Relaxed structures: Hg2Zn3SeTe4

In Hg2Zn3SeTe4, every Hg atom was replaced by Be, Mg, Cd or Pb. Each began in the structure of Hg2Zn3SeTe4, and the atoms and the lattice relaxed within its symmetry.

Cd2Zn3SeTe4 (Imm2), held on the lattice of Hg2Zn3SeTe4, relaxed in LDA (VASP):
{"group": "Imm2", "cell": {"a": 4.311, "b": 4.327, "c": 30.531}, "sites": [["Cd", "2b", 0, 0.5, 0.5107], ["Cd", "2b", 0, 0.5, 0.8984], ["Se", "2a", 0, 0, 0.5598], ["Te", "2a", 0, 0, 0.1485], ["Te", "2a", 0, 0, 0.3417], ["Te", "2a", 0, 0, 0.7452], ["Te", "2a", 0, 0, 0.9543], ["Zn", "2b", 0, 0.5, 0.1007], ["Zn", "2b", 0, 0.5, 0.2938], ["Zn", "2b", 0, 0.5, 0.6969]]}
